Relaxed structures: BaAgTeF

In BaAgTeF, every Ba atom was replaced by Ca or Sr. Each began in the structure of BaAgTeF, and the atoms and the lattice relaxed within its symmetry.

BaAgTeF (P4/nmm), relaxed in LDA (GPAW):
{"group": "P4/nmm", "origin": 2, "cell": {"a": 4.452, "c": 9.279}, "sites": [["Ag", "2b", 0.25, 0.75, 0.5], ["Ba", "2c", 0.25, 0.25, 0.8507], ["F", "2a", 0.25, 0.75, 0], ["Te", "2c", 0.25, 0.25, 0.3149]]}

CaAgTeF (P4/nmm), relaxed in LDA (GPAW):
{"group": "P4/nmm", "origin": 2, "cell": {"a": 4.054, "c": 9.34}, "sites": [["Ag", "2b", 0.25, 0.75, 0.5], ["Ca", "2c", 0.25, 0.25, 0.8728], ["F", "2a", 0.25, 0.75, 0], ["Te", "2c", 0.25, 0.25, 0.2895]]}

SrAgTeF (P4/nmm), relaxed in LDA (GPAW):
{"group": "P4/nmm", "origin": 2, "cell": {"a": 4.243, "c": 9.272}, "sites": [["Ag", "2b", 0.25, 0.75, 0.5], ["F", "2a", 0.25, 0.75, 0], ["Sr", "2c", 0.25, 0.25, 0.8625], ["Te", "2c", 0.25, 0.25, 0.3008]]}

SrAgTeF (P4/nmm), held on the lattice of BaAgTeF, relaxed in PBEsol (VASP):
{"group": "P4/nmm", "origin": 2, "cell": {"a": 4.486, "c": 9.466}, "sites": [["Ag", "2b", 0.25, 0.75, 0.5], ["F", "2a", 0.25, 0.75, 0], ["Sr", "2c", 0.25, 0.25, 0.8668], ["Te", "2c", 0.25, 0.25, 0.3071]]}

SrAgTeF (P4/nmm), held on the lattice of BaAgTeF, relaxed in LDA (GPAW):
{"group": "P4/nmm", "origin": 2, "cell": {"a": 4.451, "c": 9.28}, "sites": [["Ag", "2b", 0.25, 0.75, 0.5], ["F", "2a", 0.25, 0.75, 0], ["Sr", "2c", 0.25, 0.25, 0.8685], ["Te", "2c", 0.25, 0.25, 0.3065]]}
